AgIr2CuAl4 (P4mm)

AgIr2CuAl4 was modelled from RuIr2CuAl4 (P4mm; itself made from RuAl by substitution) by replacing Ru by Ag.

Method
The geometry is from r2SCAN (our DFT code, 500 eV cutoff) under symmetry constraints. Values from PBEsol (our DFT code) and the machine-learned potential PET-OMat-S follow a separate relaxation.

Computing times, on virtual CPUs of a shared AMD EPYC server
Method | k-points | One run
r2SCAN (our DFT code) | 14×14×4 | 1.9 min on 1 CPU
PBEsol (our DFT code) | 14×14×4 | 66 s on 1 CPU
MS-PBEl (VASP) | 14×14×4 | not given
r2SCAN+D3(BJ) (our DFT code) | 14×14×4 | 60 s on 1 CPU
HISS (our DFT code) | 11×11×3 | 66 s on 6 CPUs
HSE06 (our DFT code) | 11×11×3 | 50 s on 6 CPUs
PET-OMat-S | n/a | under 1 s on 1 CPU
One run is the wall time to compute the 8-atom cell from scratch, at fixed geometry with those k-points, plus any analysis of its bands, orbitals and charges, which differs between methods.

The resistivity is only the part that phonons cause in a perfect, ordered crystal, by the Boltzmann equation with harmonic phonons and no thermal expansion. In tests, half of 74 compounds measured 1.1 to 2 times r2SCAN's value, or 1.2 to 2.1 times PBEsol's, in part from their defects. A quarter measured more, carbides often several times as much, and a few about a third less than was computed. Spin-orbit coupling is left out, and can matter with Ir: in tests with Ta, W, Re, Ir and Pt, leaving it out put the resistivity 4 to 36% low. The mean over directions is the inverse of the mean conductivity, and is near a polycrystal's value.

Properties
Method | Formation energy (eV/atom) | Volume per atom (Å³) | Resistivity from phonons at 300 K (mean over directions), in μΩ cm | Bulk modulus (GPa)
r2SCAN | −0.564 | 14.03 | 14.2 | n/a
PBEsol | −0.523 | 13.92 | 14.5 | 162
PET-OMat-S | −0.518 | 14.39 | n/a | 136

It has no band gap in r2SCAN. It has none in HISS or HSE06 either.

Stability
At 0 K, r2SCAN finds no imaginary vibration in a supercell of 256 atoms.

Structure
The crystal is tetragonal (P4mm). Its primitive cell in POSCAR format:
AgIr2CuAl4
1.0
2.9443 0 0
0 2.9443 0
0 0 12.9434
Al Cu Ag Ir
4 1 1 2
Direct
0 0 0.0196
0 0 0.2589
0 0 0.4961
0 0 0.7255
0.5 0.5 0.6137
0.5 0.5 0.8682
0.5 0.5 0.1376
0.5 0.5 0.3804